Relaxed structures: Nb2V2Pt

The Nb and V atoms of Nb2V2Pt were arranged in different patterns on the sites that they share. All patterns used one cell of 10 atoms with 8 of these sites, and the atoms and the lattice relaxed.

Nb2V2Pt (P2/m), relaxed in r2SCAN (VASP):
{"group": "P2/m", "cell": {"a": 5.229, "b": 4.4, "c": 6.879, "beta": 101.48}, "sites": [["Nb", "2m", 0.1873, 0, 0.3997], ["Nb", "2m", 0.4053, 0, 0.8021], ["Pt", "1a", 0, 0, 0], ["Pt", "1h", 0.5, 0.5, 0.5], ["V", "2n", 0.1052, 0.5, 0.7089], ["V", "2n", 0.3072, 0.5, 0.0913]]}

Nb2V2Pt (P2/m), relaxed in PBEsol (Quantum ESPRESSO):
{"group": "P2/m", "cell": {"a": 5.184, "b": 4.364, "c": 6.824, "beta": 101.4}, "sites": [["Nb", "2m", 0.1874, 0, 0.3998], ["Nb", "2m", 0.406, 0, 0.8019], ["Pt", "1a", 0, 0, 0], ["Pt", "1h", 0.5, 0.5, 0.5], ["V", "2n", 0.1047, 0.5, 0.7103], ["V", "2n", 0.3065, 0.5, 0.0922]]}

Nb2V2Pt (Cm), relaxed in r2SCAN (VASP):
{"group": "Cm", "cell": {"a": 7.689, "b": 4.449, "c": 5.205, "beta": 119.55}, "sites": [["Nb", "2a", 0.0988, 0.5, 0.7866], ["Nb", "2a", 0.3015, 0.5, 0.3941], ["Pt", "2a", 0.0057, 0, 0.0066], ["V", "2a", 0.2027, 0, 0.5983], ["V", "2a", 0.4092, 0, 0.2174]]}

Nb2V2Pt (Cm), relaxed in PBEsol (Quantum ESPRESSO):
{"group": "Cm", "cell": {"a": 7.635, "b": 4.412, "c": 5.157, "beta": 119.58}, "sites": [["Nb", "2a", 0.1989, 0, 0.6069], ["Nb", "2a", 0.4011, 0, 0.2134], ["Pt", "2a", 0.4942, 0.5, 0.9931], ["V", "2a", 0.0912, 0.5, 0.7835], ["V", "2a", 0.2968, 0.5, 0.4002]]}

Nb2V2Pt (Pm), Pm order with 55% unlike pairs, relaxed in PBEsol (Quantum ESPRESSO):
{"group": "Pm", "cell": {"a": 5.145, "b": 4.434, "c": 6.79, "beta": 101.53}, "sites": [["Nb", "1a", 0.3971, 0, 0.7969], ["Nb", "1a", 0.8102, 0, 0.5905], ["Nb", "1b", 0.3114, 0.5, 0.1069], ["Nb", "1b", 0.7054, 0.5, 0.9095], ["Pt", "1a", 0.0038, 0, 0.0161], ["Pt", "1b", 0.4967, 0.5, 0.4989], ["V", "1a", 0.1873, 0, 0.4038], ["V", "1a", 0.6028, 0, 0.206], ["V", "1b", 0.1037, 0.5, 0.6969], ["V", "1b", 0.9111, 0.5, 0.31]]}

Nb2V2Pt (Pm), Pm order with 52% unlike pairs, relaxed in r2SCAN (VASP):
{"group": "Pm", "cell": {"a": 5.229, "b": 4.41, "c": 6.86, "beta": 101.55}, "sites": [["Nb", "1a", 0.3939, 0, 0.7945], ["Nb", "1a", 0.5933, 0, 0.2023], ["Nb", "1a", 0.8126, 0, 0.5985], ["Nb", "1b", 0.7083, 0.5, 0.907], ["Pt", "1a", 0.0164, 0, 0.0229], ["Pt", "1b", 0.4845, 0.5, 0.4872], ["V", "1a", 0.1805, 0, 0.4074], ["V", "1b", 0.1118, 0.5, 0.7052], ["V", "1b", 0.315, 0.5, 0.0988], ["V", "1b", 0.9132, 0.5, 0.3118]]}

Nb2V2Pt (Pm), Pm order with 52% unlike pairs, relaxed in PBEsol (Quantum ESPRESSO):
{"group": "Pm", "cell": {"a": 5.18, "b": 4.377, "c": 6.8, "beta": 101.4}, "sites": [["Nb", "1a", 0.3948, 0, 0.7945], ["Nb", "1a", 0.5926, 0, 0.203], ["Nb", "1a", 0.8132, 0, 0.5988], ["Nb", "1b", 0.708, 0.5, 0.9061], ["Pt", "1a", 0.0155, 0, 0.0221], ["Pt", "1b", 0.4852, 0.5, 0.4877], ["V", "1a", 0.1811, 0, 0.4082], ["V", "1b", 0.1115, 0.5, 0.7063], ["V", "1b", 0.3137, 0.5, 0.0984], ["V", "1b", 0.9141, 0.5, 0.3105]]}
